Relaxed structures: TaMoCN

The amount of Sb in TaMoCN was varied, by putting it in place of one Ta atom (site 3 of 3) in cells of 36 and 24 atoms. In each cell the atoms and the lattice relaxed.

TaMoCN (P3m1), relaxed in r2SCAN (VASP):
{"group": "P3m1", "cell": {"a": 2.925, "c": 17.315}, "sites": [["C", "1a", 0, 0, 0.078], ["C", "1c", "2/3", "1/3", 0.5887], ["C", "1c", "2/3", "1/3", 0.9135], ["Mo", "1b", "1/3", "2/3", 0.669], ["Mo", "1b", "1/3", "2/3", 0.8339], ["Mo", "1b", "1/3", "2/3", 0.9972], ["N", "1a", 0, 0, 0.4181], ["N", "1a", 0, 0, 0.7518], ["N", "1c", "2/3", "1/3", 0.2491], ["Ta", "1b", "1/3", "2/3", 0.1633], ["Ta", "1b", "1/3", "2/3", 0.3335], ["Ta", "1b", "1/3", "2/3", 0.5039]]}

TaMoCN (P3m1), relaxed in PBEsol (Quantum ESPRESSO):
{"group": "P3m1", "cell": {"a": 2.9, "c": 17.233}, "sites": [["C", "1a", 0, 0, 0.0776], ["C", "1c", "2/3", "1/3", 0.5892], ["C", "1c", "2/3", "1/3", 0.9135], ["Mo", "1b", "1/3", "2/3", 0.6693], ["Mo", "1b", "1/3", "2/3", 0.8335], ["Mo", "1b", "1/3", "2/3", 0.997], ["N", "1a", 0, 0, 0.418], ["N", "1a", 0, 0, 0.7519], ["N", "1c", "2/3", "1/3", 0.2492], ["Ta", "1b", "1/3", "2/3", 0.1636], ["Ta", "1b", "1/3", "2/3", 0.3335], ["Ta", "1b", "1/3", "2/3", 0.5037]]}

Sb substituting for Ta (site 3 of 3) in TaMoCN (P3m1), 11.1% Sb, relaxed in r2SCAN (VASP):
{"group": "P31m", "cell": {"a": 5.096, "c": 17.447}, "sites": [["C", "3c", 0, 0.3332, 0.9224], ["C", "3c", 0, 0.6354, 0.4055], ["C", "3c", 0, 0.6676, 0.0851], ["Mo", "1a", 0, 0, 0.002], ["Mo", "1a", 0, 0, 0.1628], ["Mo", "1a", 0, 0, 0.3224], ["Mo", "2b", "1/3", "2/3", 0.0025], ["Mo", "2b", "1/3", "2/3", 0.1649], ["Mo", "2b", "1/3", "2/3", 0.3306], ["N", "3c", 0, 0.3334, 0.2445], ["N", "3c", 0, 0.3571, 0.5947], ["N", "3c", 0, 0.6678, 0.7529], ["Sb", "1a", 0, 0, 0.4786], ["Ta", "1a", 0, 0, 0.669], ["Ta", "1a", 0, 0, 0.8376], ["Ta", "2b", "1/3", "2/3", 0.4992], ["Ta", "2b", "1/3", "2/3", 0.6703], ["Ta", "2b", "1/3", "2/3", 0.8385]]}

Sb substituting for Ta (site 3 of 3) in TaMoCN (P3m1), 11.1% Sb, relaxed in PBEsol (Quantum ESPRESSO):
{"group": "P31m", "cell": {"a": 5.049, "c": 17.359}, "sites": [["C", "3c", 0, 0.3331, 0.9228], ["C", "3c", 0, 0.6381, 0.4056], ["C", "3c", 0, 0.6674, 0.0853], ["Mo", "1a", 0, 0, 0.0024], ["Mo", "1a", 0, 0, 0.1636], ["Mo", "1a", 0, 0, 0.323], ["Mo", "2b", "1/3", "2/3", 0.0027], ["Mo", "2b", "1/3", "2/3", 0.1653], ["Mo", "2b", "1/3", "2/3", 0.3301], ["N", "3c", 0, 0.3332, 0.2448], ["N", "3c", 0, 0.3557, 0.5928], ["N", "3c", 0, 0.6677, 0.7531], ["Sb", "1a", 0, 0, 0.4808], ["Ta", "1a", 0, 0, 0.6687], ["Ta", "1a", 0, 0, 0.8373], ["Ta", "2b", "1/3", "2/3", 0.4993], ["Ta", "2b", "1/3", "2/3", 0.67], ["Ta", "2b", "1/3", "2/3", 0.838]]}

Sb substituting for Ta (site 3 of 3) in TaMoCN (P3m1), 16.7% Sb, relaxed in r2SCAN (VASP) (doubtful: the result may have an error that comes from the set-up or the analysis):
24
Lattice="2.969 0 0 -1.4845 2.5712 0 0 0 35.4813" pbc="T T T"
C 0 0 1.072
Ta 0 1.714 2.505
N 1.485 0.857 4.001
Ta 0 1.714 5.435
N 0 0 6.429
Sb 0 1.714 9.403
C 1.485 0.857 11.05
Mo 0 1.714 12.325
N 0 0 13.784
Mo 0 1.714 15.153
C 1.485 0.857 16.537
Mo 0 1.714 17.966
C 0 0 19.364
Ta 0 1.714 20.818
N 1.485 0.857 22.299
Ta 0 1.714 23.744
N 0 0 25.195
Ta 0 1.714 26.675
C 1.485 0.857 28.122
Mo 0 1.714 29.509
N 0 0 30.931
Mo 0 1.714 32.342
C 1.485 0.857 33.714
Mo 0 1.714 35.143

Sb substituting for Ta (site 3 of 3) in TaMoCN (P3m1), 16.7% Sb, relaxed in PBEsol (Quantum ESPRESSO) (doubtful: the result may have an error that comes from the set-up or the analysis):
24
Lattice="2.9363 0 0 -1.4682 2.5429 0 0 0 35.0822" pbc="T T T"
C 0 0 1.127
Ta 0 1.695 2.587
N 1.468 0.848 4.055
Ta 0 1.695 5.506
N 0 0 6.576
Sb 0 1.695 9.125
C 1.468 0.848 10.806
Mo 0 1.695 12.082
N 0 0 13.526
Mo 0 1.695 14.888
C 1.468 0.848 16.271
Mo 0 1.695 17.696
C 0 0 19.081
Ta 0 1.695 20.546
N 1.468 0.848 22.016
Ta 0 1.695 23.459
N 0 0 24.905
Ta 0 1.695 26.375
C 1.468 0.848 27.832
Mo 0 1.695 29.21
N 0 0 30.622
Mo 0 1.695 32.022
C 1.468 0.848 33.393
Mo 0 1.695 34.821
